RuAsI (P-6m2)

This crystal was modelled from MoAsCl (P-6m2; itself made from MoS2 by substitution) by replacing Cl by I, then replacing Mo by Ru.

How was it computed?
The geometry is from rev-vdW-DF2 (VASP, 500 eV cutoff) under symmetry constraints.

Computing times, on virtual CPUs of a shared server
Method | k-points | One run
rev-vdW-DF2 (VASP) | 13×13×3 | 1.8 min on 4 CPUs
One run is the wall time to compute the 6-atom cell from scratch, at fixed geometry with those k-points, plus any analysis of its bands, orbitals and charges, which differs between methods.

A machine-learned potential finds that this structure, once disturbed, distorts and gains at least 197 meV per atom. The density of states is a broadened average over interpolated bands, and can be 20% or more from the value at the Fermi level itself. The formation energy's elemental references include the I2 molecule.

Where are the atoms?
The crystal is hexagonal (P-6m2). Its primitive cell in POSCAR format:
RuAsI
1.0
3.5608 0 0
-1.7804 3.0837 0
0 0 12.3152
I As Ru
2 2 2
Direct
0.3333 0.6667 0.1453
0.3333 0.6667 0.8547
0.6667 0.3333 0.3834
0.6667 0.3333 0.6166
0.6667 0.3333 0
0.3333 0.6667 0.5

What does the calculation predict?
Property | rev-vdW-DF2
Formation energy (eV/atom) | 0.171
Volume per atom (Å³) | 22.54
Density of states at E_F (states/eV per atom) | 1.16

It has no band gap in rev-vdW-DF2, and the states at the Fermi level are mainly Ru d.

What is known of its stability?
In rev-vdW-DF2 it is unstable against its elements.